Relaxed structures: ZrWMo2S8

In ZrWMo2S8, one Mo atom in 8 (site 2 of 2) was replaced by Fe, In or Bi. All runs used one cell of 48 atoms, in which the atoms and the lattice relaxed.

ZrWMo2S8 (P3m1), relaxed in r2SCAN+rVV10:
{"group": "P3m1", "cell": {"a": 3.265, "c": 24.798}, "sites": [["Mo", "1a", 0, 0, 0.8748], ["Mo", "1c", "2/3", "1/3", 0.6275], ["S", "1a", 0, 0, 0.0608], ["S", "1a", 0, 0, 0.1842], ["S", "1a", 0, 0, 0.5659], ["S", "1a", 0, 0, 0.689], ["S", "1c", "2/3", "1/3", 0.3087], ["S", "1c", "2/3", "1/3", 0.4419], ["S", "1c", "2/3", "1/3", 0.8132], ["S", "1c", "2/3", "1/3", 0.9363], ["W", "1c", "2/3", "1/3", 0.1225], ["Zr", "1a", 0, 0, 0.3753]]}

ZrWMo2S8 (P3m1), relaxed in rVV10:
{"group": "P3m1", "cell": {"a": 3.307, "c": 24.752}, "sites": [["Mo", "1a", 0, 0, 0.1253], ["Mo", "1c", "2/3", "1/3", 0.3726], ["S", "1a", 0, 0, 0.3101], ["S", "1a", 0, 0, 0.4351], ["S", "1a", 0, 0, 0.8147], ["S", "1a", 0, 0, 0.9401], ["S", "1c", "2/3", "1/3", 0.0628], ["S", "1c", "2/3", "1/3", 0.1878], ["S", "1c", "2/3", "1/3", 0.5573], ["S", "1c", "2/3", "1/3", 0.6921], ["W", "1c", "2/3", "1/3", 0.8774], ["Zr", "1a", 0, 0, 0.6247]]}

Fe substituting for Mo (site 2 of 2) in ZrWMo2S8 (P3m1), 1 in 8, spin-polarized, relaxed in r2SCAN+rVV10:
{"group": "P3m1", "cell": {"a": 6.537, "c": 24.747}, "sites": [["Fe", "1a", 0, 0, 0.3722], ["Mo", "1c", "2/3", "1/3", 0.1258], ["Mo", "3d", 0.1667, 0.3334, 0.1258], ["Mo", "3d", 0.5, 0.0001, 0.3725], ["S", "1a", 0, 0, 0.0641], ["S", "1a", 0, 0, 0.1874], ["S", "1a", 0, 0, 0.56], ["S", "1a", 0, 0, 0.6933], ["S", "1c", "2/3", "1/3", 0.3109], ["S", "1c", "2/3", "1/3", 0.434], ["S", "1c", "2/3", "1/3", 0.8159], ["S", "1c", "2/3", "1/3", 0.9395], ["S", "3d", 0.0001, 0.5, 0.1875], ["S", "3d", 0.0102, 0.5051, 0.5566], ["S", "3d", 0.1644, 0.3288, 0.4325], ["S", "3d", 0.165, 0.3299, 0.3122], ["S", "3d", 0.1666, 0.3333, 0.9395], ["S", "3d", 0.1667, 0.3334, 0.8159], ["S", "3d", 0.5, 0, 0.0642], ["S", "3d", 0.5044, 0.0088, 0.6901], ["W", "1a", 0, 0, 0.8777], ["W", "3d", 0.5, 0, 0.8777], ["Zr", "1c", "2/3", "1/3", 0.6155], ["Zr", "3d", 0.1665, 0.3331, 0.6269]]}

Fe substituting for Mo (site 2 of 2) in ZrWMo2S8 (P3m1), 1 in 8, spin-polarized, relaxed in rVV10:
{"group": "P3m1", "cell": {"a": 6.617, "c": 24.671}, "sites": [["Fe", "1a", 0, 0, 0.3726], ["Mo", "1c", "2/3", "1/3", 0.1264], ["Mo", "3d", 0.1667, 0.3333, 0.1262], ["Mo", "3d", 0.5009, 0.0018, 0.3728], ["S", "1a", 0, 0, 0.0635], ["S", "1a", 0, 0, 0.1888], ["S", "1a", 0, 0, 0.5591], ["S", "1a", 0, 0, 0.6942], ["S", "1c", "2/3", "1/3", 0.3099], ["S", "1c", "2/3", "1/3", 0.4358], ["S", "1c", "2/3", "1/3", 0.8146], ["S", "1c", "2/3", "1/3", 0.9405], ["S", "3d", 0.0005, 0.5003, 0.189], ["S", "3d", 0.0126, 0.5063, 0.5547], ["S", "3d", 0.1614, 0.3228, 0.433], ["S", "3d", 0.1623, 0.3245, 0.3124], ["S", "3d", 0.1666, 0.3333, 0.9404], ["S", "3d", 0.1668, 0.3335, 0.8146], ["S", "3d", 0.5001, 0.0002, 0.0636], ["S", "3d", 0.5053, 0.0107, 0.6902], ["W", "1a", 0, 0, 0.8775], ["W", "3d", 0.5, 0, 0.8775], ["Zr", "1c", "2/3", "1/3", 0.6128], ["Zr", "3d", 0.1664, 0.3329, 0.627]]}

In substituting for Mo (site 2 of 2) in ZrWMo2S8 (P3m1), 1 in 8, relaxed in r2SCAN+rVV10:
{"group": "P3m1", "cell": {"a": 6.604, "c": 24.69}, "sites": [["In", "1a", 0, 0, 0.3726], ["Mo", "1c", "2/3", "1/3", 0.1255], ["Mo", "3d", 0.0078, 0.5039, 0.3722], ["Mo", "3d", 0.1667, 0.3334, 0.1256], ["S", "1a", 0, 0, 0.0642], ["S", "1a", 0, 0, 0.187], ["S", "1a", 0, 0, 0.5552], ["S", "1a", 0, 0, 0.6881], ["S", "1c", "2/3", "1/3", 0.3118], ["S", "1c", "2/3", "1/3", 0.4325], ["S", "1c", "2/3", "1/3", 0.8163], ["S", "1c", "2/3", "1/3", 0.9393], ["S", "3d", 0.0001, 0.5001, 0.0642], ["S", "3d", 0.0108, 0.5054, 0.6917], ["S", "3d", 0.1666, 0.3332, 0.8163], ["S", "3d", 0.1667, 0.3334, 0.9393], ["S", "3d", 0.1766, 0.3531, 0.3086], ["S", "3d", 0.1771, 0.3541, 0.4359], ["S", "3d", 0.5001, 0.0002, 0.187], ["S", "3d", 0.5048, 0.0096, 0.5588], ["W", "1a", 0, 0, 0.8778], ["W", "3d", 0, 0.5, 0.8778], ["Zr", "1c", "2/3", "1/3", 0.6336], ["Zr", "3d", 0.1665, 0.333, 0.6212]]}

In substituting for Mo (site 2 of 2) in ZrWMo2S8 (P3m1), 1 in 8, relaxed in rVV10:
{"group": "P3m1", "cell": {"a": 6.691, "c": 24.646}, "sites": [["In", "1a", 0, 0, 0.3728], ["Mo", "1c", "2/3", "1/3", 0.1252], ["Mo", "3d", 0.0074, 0.5037, 0.3725], ["Mo", "3d", 0.1667, 0.3334, 0.1254], ["S", "1a", 0, 0, 0.0631], ["S", "1a", 0, 0, 0.1878], ["S", "1a", 0, 0, 0.5539], ["S", "1a", 0, 0, 0.6884], ["S", "1c", "2/3", "1/3", 0.3111], ["S", "1c", "2/3", "1/3", 0.4338], ["S", "1c", "2/3", "1/3", 0.8151], ["S", "1c", "2/3", "1/3", 0.9401], ["S", "3d", 0.0002, 0.5001, 0.0631], ["S", "3d", 0.0133, 0.5067, 0.6928], ["S", "3d", 0.1666, 0.3331, 0.8151], ["S", "3d", 0.1667, 0.3334, 0.9401], ["S", "3d", 0.177, 0.3541, 0.3078], ["S", "3d", 0.1775, 0.3551, 0.4372], ["S", "3d", 0.5001, 0.0003, 0.1877], ["S", "3d", 0.5057, 0.0114, 0.5585], ["W", "1a", 0, 0, 0.8776], ["W", "3d", 0.0001, 0.5, 0.8776], ["Zr", "1c", "2/3", "1/3", 0.6361], ["Zr", "3d", 0.1664, 0.3328, 0.6206]]}

Bi substituting for Mo (site 2 of 2) in ZrWMo2S8 (P3m1), 1 in 8, relaxed in r2SCAN+rVV10:
{"group": "P3m1", "cell": {"a": 6.633, "c": 24.67}, "sites": [["Bi", "1a", 0, 0, 0.373], ["Mo", "1c", "2/3", "1/3", 0.1252], ["Mo", "3d", 0.0089, 0.5045, 0.3723], ["Mo", "3d", 0.1667, 0.3334, 0.1253], ["S", "1a", 0, 0, 0.064], ["S", "1a", 0, 0, 0.1867], ["S", "1a", 0, 0, 0.5558], ["S", "1a", 0, 0, 0.6885], ["S", "1c", "2/3", "1/3", 0.3123], ["S", "1c", "2/3", "1/3", 0.4321], ["S", "1c", "2/3", "1/3", 0.8163], ["S", "1c", "2/3", "1/3", 0.9391], ["S", "3d", 0.0001, 0.5, 0.064], ["S", "3d", 0.0095, 0.5047, 0.6917], ["S", "3d", 0.1666, 0.3332, 0.8163], ["S", "3d", 0.1667, 0.3334, 0.9391], ["S", "3d", 0.1815, 0.3631, 0.308], ["S", "3d", 0.1825, 0.365, 0.4368], ["S", "3d", 0.5001, 0.0002, 0.1866], ["S", "3d", 0.5044, 0.0087, 0.5591], ["W", "1a", 0, 0, 0.8777], ["W", "3d", 0, 0.5, 0.8777], ["Zr", "1c", "2/3", "1/3", 0.6328], ["Zr", "3d", 0.1666, 0.3332, 0.6219]]}

Bi substituting for Mo (site 2 of 2) in ZrWMo2S8 (P3m1), 1 in 8, relaxed in rVV10:
{"group": "P3m1", "cell": {"a": 6.722, "c": 24.617}, "sites": [["Bi", "1a", 0, 0, 0.3734], ["Mo", "1c", "2/3", "1/3", 0.1251], ["Mo", "3d", 0.0095, 0.5047, 0.3725], ["Mo", "3d", 0.1667, 0.3334, 0.1252], ["S", "1a", 0, 0, 0.063], ["S", "1a", 0, 0, 0.1876], ["S", "1a", 0, 0, 0.5543], ["S", "1a", 0, 0, 0.6885], ["S", "1c", "2/3", "1/3", 0.3116], ["S", "1c", "2/3", "1/3", 0.4332], ["S", "1c", "2/3", "1/3", 0.8151], ["S", "1c", "2/3", "1/3", 0.9399], ["S", "3d", 0.0002, 0.5001, 0.0629], ["S", "3d", 0.0124, 0.5062, 0.6928], ["S", "3d", 0.1666, 0.3332, 0.8151], ["S", "3d", 0.1667, 0.3334, 0.9399], ["S", "3d", 0.1823, 0.3646, 0.307], ["S", "3d", 0.1834, 0.3669, 0.4384], ["S", "3d", 0.5002, 0.0003, 0.1874], ["S", "3d", 0.5055, 0.0111, 0.5587], ["W", "1a", 0, 0, 0.8775], ["W", "3d", 0.0001, 0.5, 0.8775], ["Zr", "1c", "2/3", "1/3", 0.6356], ["Zr", "3d", 0.1666, 0.3331, 0.621]]}
